Relaxed structures: TmVO4

Films of TmVO4 with (100) faces were cut to different thicknesses. Each has the bulk's composition, and bare surfaces. The in-plane lattice was held at the bulk's, and all atoms relaxed.

The (100) surface of TmVO4 (I41/amd), 3.5 Å film, spin-polarized, relaxed in PBEsol:
12
Lattice="7.0538 0 0 0 6.1953 0 0 0 15.6253" pbc="T T F"
O 3.527 5.038 6.561
O 0 5.804 6.561
O 2.227 1.143 7.813
O 4.827 1.143 7.813
Tm 0 1.406 7.813
Tm 3.527 3.24 7.813
O 1.3 3.504 7.813
O 5.753 3.504 7.813
V 0 4.661 7.813
V 3.527 6.181 7.813
O 3.527 5.038 9.064
O 0 5.804 9.064
